Relaxed structures from a DFT study of K on Ga's site in ZnInGaO4 (R3m)

They can include metastable forms and reference structures, such as a clean host or a free molecule. Learned potentials proposed many of the starting structures, and made any amorphous part.

A periodic cell (Ga8In9KO36Zn9, charge -2), relaxed in DD-RSH-CAM:
63
Lattice="-4.966 -8.6013 0 4.966 -8.6013 0 -1.6553 -4.7785 8.5883" pbc="T T T"
Zn -4.964 -8.605 0.022
Zn -3.324 -5.786 0.028
Zn -1.618 -2.834 0.031
Zn -0.055 -11.44 0.054
O -0.057 -15.301 0.532
O -1.724 -12.469 0.537
O 0.001 -9.481 0.536
O 3.288 -9.505 0.531
O -1.608 -6.708 0.518
O 0.039 -3.862 0.517
O -3.294 -9.571 0.589
O 1.653 -6.692 0.579
O 1.651 -14.74 2.428
K 1.671 -12.435 2.419
O -0.324 -11.284 2.37
O 3.657 -11.266 2.419
O 0.006 -17.209 2.483
O -1.648 -14.347 2.536
Ga -1.703 -12.419 2.52
O -3.309 -11.467 2.543
Ga -0.031 -9.522 2.52
O -1.659 -8.607 2.542
O 1.666 -8.605 2.536
Ga -1.635 -6.741 2.524
Ga 1.656 -6.693 2.526
O 0.004 -5.739 2.489
Ga 0.052 -3.819 2.523
Ga -0.017 -15.353 2.581
Ga -3.316 -9.557 2.565
Ga 3.353 -9.515 2.58
O -3.327 -15.285 4.459
O -4.959 -12.468 4.482
O -1.653 -12.442 4.488
O 0.014 -9.555 4.488
O -3.329 -9.549 4.509
O -1.615 -6.68 4.483
O -1.635 -18.125 4.553
O -0.023 -15.332 4.555
O 1.661 -12.43 4.764
In -1.664 -14.338 5.531
In -3.313 -11.479 5.499
In -1.649 -8.599 5.501
In 1.65 -8.597 5.53
In 0.001 -5.737 5.547
In 1.662 -14.34 5.572
In 0.001 -11.472 5.583
In 3.315 -11.476 5.574
In -0.02 -17.194 5.854
O -1.766 -16.186 6.611
O -3.316 -13.379 6.577
O -0.06 -13.397 6.62
O -4.955 -10.611 6.583
O -1.658 -10.514 6.569
O 1.638 -10.457 6.621
O -3.222 -7.608 6.584
O -0.004 -7.645 6.577
O -1.596 -4.814 6.641
O -0.007 -17.201 8.521
Zn -0.007 -7.646 8.55
Zn -3.318 -13.378 8.551
Zn -0.003 -13.372 8.57
Zn -1.646 -10.522 8.555
Zn 1.644 -10.519 8.572

A periodic cell (Ga8In9KO36Zn9, charge -1, net moment 1 μB), relaxed in DD-RSH-CAM:
63
Lattice="-4.966 -8.6013 0 4.966 -8.6013 0 -1.6553 -4.7785 8.5883" pbc="T T T"
Zn -0.178 -11.37 0.047
Zn -4.957 -8.611 0.017
O 1.653 -12.427 0.12
Zn -3.312 -5.938 0.056
Zn -1.484 -2.771 0.056
O -0.09 -15.318 0.518
O -1.733 -12.471 0.532
O -0.002 -9.473 0.533
O 3.285 -9.473 0.518
O -1.566 -6.725 0.515
O 0.072 -3.89 0.514
O -3.295 -9.571 0.586
O 1.643 -6.688 0.591
O 1.654 -14.736 2.308
O -0.32 -11.287 2.331
O 3.654 -11.273 2.307
O 0.005 -17.209 2.508
Ga -0.022 -15.344 2.544
O -1.653 -14.343 2.528
Ga -1.707 -12.419 2.531
K 1.67 -12.436 2.514
O -3.312 -11.466 2.543
Ga -3.31 -9.561 2.544
Ga -0.033 -9.52 2.533
Ga 3.342 -9.517 2.544
O -1.661 -8.607 2.544
O 1.659 -8.606 2.529
Ga -1.634 -6.744 2.533
Ga 1.655 -6.693 2.535
O -0.001 -5.737 2.547
Ga 0.055 -3.82 2.533
O -1.649 -18.159 4.513
O -3.305 -15.298 4.479
O -0.001 -15.304 4.513
O -4.981 -12.424 4.497
O -1.654 -12.442 4.489
O -3.331 -9.55 4.497
O 0.013 -9.556 4.491
O -1.666 -6.682 4.499
O 1.673 -12.437 4.812
In -1.658 -14.34 5.546
In -3.316 -11.482 5.523
In -1.651 -8.596 5.523
In 1.657 -8.601 5.545
In -0.003 -5.734 5.518
In -0.012 -17.2 5.586
In 1.654 -14.345 5.645
In -0.007 -11.471 5.58
In 3.317 -11.468 5.645
O -1.683 -16.234 6.625
O -3.324 -13.388 6.575
O -0.07 -13.399 6.627
O -4.949 -10.528 6.63
O -1.667 -10.509 6.559
O 1.634 -10.449 6.626
O -3.292 -7.656 6.63
O -0.003 -7.635 6.573
O -1.582 -4.824 6.652
Zn -3.316 -13.383 8.547
Zn -1.631 -10.532 8.532
Zn -0.004 -7.646 8.546
Zn -0.017 -13.351 8.575
Zn 1.618 -10.52 8.574
